Relaxed structures: C

Biaxial strain was applied to pure C in the (10-10) plane. Positive strain is tensile. The atoms and the rest of the lattice relaxed, so that the only stress is the imposed one.

C (P63/mmc), -1.5% biaxial strain in the (10-10) plane, relaxed in PBE (Quantum ESPRESSO):
{"group": "Cmcm", "cell": {"a": 2.474, "b": 4.356, "c": 4.117}, "sites": [["C", "8f", 0, 0.3336, 0.5628]]}

C (P63/mmc), -3% biaxial strain in the (10-10) plane, relaxed in PBE (Quantum ESPRESSO):
{"group": "Cmcm", "cell": {"a": 2.436, "b": 4.364, "c": 4.055}, "sites": [["C", "8f", 0, 0.3339, 0.5627]]}

C (P63/mmc), -4.5% biaxial strain in the (10-10) plane, relaxed in PBE (Quantum ESPRESSO):
{"group": "Cmcm", "cell": {"a": 2.399, "b": 4.371, "c": 3.992}, "sites": [["C", "8f", 0, 0.3343, 0.5625]]}

C (P63/mmc), -4.5% biaxial strain in the (10-10) plane, other dimensions held, relaxed in PBE (Quantum ESPRESSO):
{"group": "Cmcm", "cell": {"a": 2.399, "b": 4.35, "c": 3.992}, "sites": [["C", "8f", 0, 0.3342, 0.5626]]}
